Relaxed structures: HfZr2N3

Films of HfZr2N3 with (10-10) faces were cut to different thicknesses. Each has the bulk's composition, and bare surfaces. Indices refer to the conventional cell of the ordered crystal (P-3m1). On the cubic axes of the simpler crystal in which Zr and Hf aren't told apart, (10-10) is of the type {211}. The in-plane lattice was held at the bulk's, and all atoms relaxed.

HfZr2N3 (P-3m1), relaxed in PBE (VASP):
{"group": "P-3m1", "cell": {"a": 3.233, "c": 7.941}, "sites": [["Hf", "1a", 0, 0, 0], ["N", "1b", 0, 0, 0.5], ["N", "2d", "1/3", "2/3", 0.8403], ["Zr", "2d", "1/3", "2/3", 0.3339]]}

The (10-10) surface of HfZr2N3 (P-3m1), 5.6 Å film, relaxed in PBE (VASP):
12
Lattice="3.2334 0 0 0 7.941 0 0 0 17.667" pbc="T T F"
Zr 0 2.559 6.713
N 0 6.745 6.705
Hf 1.617 7.78 7.382
N 1.617 3.83 7.456
Zr 0 5.251 8.146
N 0 1.322 8.396
N 1.617 6.619 9.271
Zr 1.617 2.69 9.521
N 0 4.111 10.211
Hf 0 0.162 10.285
N 1.617 1.196 10.962
Zr 1.617 5.382 10.954

The (10-10) surface of HfZr2N3 (P-3m1), 8.4 Å film, relaxed in PBE (VASP):
18
Lattice="3.2334 0 0 0 7.941 0 0 0 20.4671" pbc="T T F"
Zr 0 2.645 6.69
N 0 6.733 6.753
Hf 1.617 7.813 7.341
N 1.617 3.887 7.415
Zr 0 5.264 8.251
N 0 1.313 8.402
N 1.617 6.699 9.263
Zr 1.617 2.644 9.357
Hf 0 0 10.234
N 0 3.971 10.234
Zr 1.617 5.297 11.11
N 1.617 1.242 11.204
N 0 6.628 12.065
Zr 0 2.677 12.217
Hf 1.617 0.128 13.126
N 1.617 4.054 13.052
N 0 1.208 13.715
Zr 0 5.296 13.777

The (10-10) surface of HfZr2N3 (P-3m1), 11.2 Å film, relaxed in PBE (VASP):
24
Lattice="3.2334 0 0 0 7.941 0 0 0 23.2673" pbc="T T F"
Zr 0 2.634 6.693
N 0 6.718 6.758
Hf 1.617 7.797 7.342
N 1.617 3.909 7.419
Zr 0 5.25 8.253
N 0 1.305 8.379
N 1.617 6.683 9.284
Zr 1.617 2.646 9.35
Hf 0 0.054 10.202
N 0 3.998 10.23
N 1.617 1.248 11.212
Zr 1.617 5.295 11.184
Zr 0 2.646 12.083
N 0 6.693 12.056
N 1.617 3.943 13.038
Hf 1.617 7.888 13.065
Zr 0 5.295 13.917
N 0 1.258 13.983
N 1.617 6.636 14.888
Zr 1.617 2.691 15.014
N 0 4.032 15.848
Hf 0 0.145 15.925
N 1.617 1.223 16.51
Zr 1.617 5.307 16.574
